In3GaAl2As6 (P3m1)

This crystal was modelled from In3GaAl2P6 (P3m1; itself made from InP by substitution) by replacing P by As.

VASP relaxed the cell in PBEsol, with PBE PAW potentials (Al, Ga_d, As, In_d), a 520 eV cutoff, Gaussian smearing of 0.02 eV. A copy was also relaxed with the machine-learned potential PET-OMAD-S.

Computing times, on virtual CPUs of a shared server
Method | k-points | One run
PBEsol (VASP) | 8×8×2 | 4.4 min on 1 CPU
PET-OMAD-S | n/a | under 1 s on 1 CPU
One run is the wall time to compute the 12-atom cell from scratch, at fixed geometry with those k-points, plus any analysis of its bands, orbitals and charges, which differs between methods.

The crystal is trigonal (P3m1). Its primitive cell in extended XYZ format, in Å:
12
Lattice="2.0786 0 3.6003 2.0786 0 -3.6003 0 20.4414 0" pbc="T T T"
Al 0 0 0
Al 2.079 3.22 1.2
As 0 2.469 0
As 2.079 5.67 1.2
As 2.079 9.259 -1.2
As 0 12.851 0
As 2.079 16.461 1.2
As 2.079 19.688 -1.2
Ga 2.079 17.222 -1.2
In 2.079 6.64 -1.2
In 0 10.231 0
In 2.079 13.827 1.2

Al has 4 As at 2.45 to 2.52 Å; In has 4 As at 2.59 to 2.63 Å; Ga has 4 As at 2.47 to 2.52 Å.

At 0 K, PET-OMAD-S finds no imaginary vibration in a supercell of 48 atoms.

Method | Formation energy (eV/atom) | Volume per atom (Å³) | Bulk modulus (GPa)
PBEsol | −0.268 | 25.50 | n/a
PET-OMAD-S | −0.269 | 25.51 | 59

It has no band gap in PBEsol.